Relaxed structures: HfTe5

Sheets with different numbers of (010) layers were taken from layered HfTe5, stacked as in the bulk. Each sheet stands free in vacuum, and its atoms and in-plane lattice relaxed.

A sheet of HfTe5 (Cmcm), 1 layer, relaxed in r2SCAN+D3(BJ) (VASP):
12
Lattice="13.7074 0 0 0 4.0115 0 0 0 18.2052" pbc="T T F"
Te 2.051 0 6.439
Te 4.803 0 6.439
Te 10.281 2.006 7.899
Hf 3.427 2.006 8.103
Te 7.769 0 8.544
Te 12.792 0 8.544
Te 0.915 2.006 9.661
Te 5.939 2.006 9.661
Hf 10.281 0 10.102
Te 3.427 0 10.306
Te 8.905 2.006 11.766
Te 11.656 2.006 11.766

A sheet of HfTe5 (Cmcm), 2 layers, relaxed in r2SCAN+D3(BJ) (VASP):
24
Lattice="13.6785 0 0 0 4.005 0 0 0 25.3355" pbc="T T F"
Te 2.043 0 6.307
Te 4.796 0 6.307
Te 10.259 2.002 7.763
Hf 3.42 2.002 7.973
Te 7.752 0 8.41
Te 12.766 0 8.41
Te 0.91 2.002 9.533
Te 5.929 2.002 9.533
Hf 10.259 0 9.969
Te 3.42 0 10.176
Te 8.881 2.002 11.631
Te 11.637 2.002 11.631
Te 2.042 2.002 13.704
Te 4.798 2.002 13.704
Te 10.259 0 15.16
Hf 3.42 0 15.366
Te 7.749 2.002 15.803
Te 12.768 2.002 15.803
Te 0.912 0 16.926
Te 5.927 0 16.926
Hf 10.259 2.002 17.363
Te 3.42 2.002 17.573
Te 8.883 0 19.028
Te 11.635 0 19.028
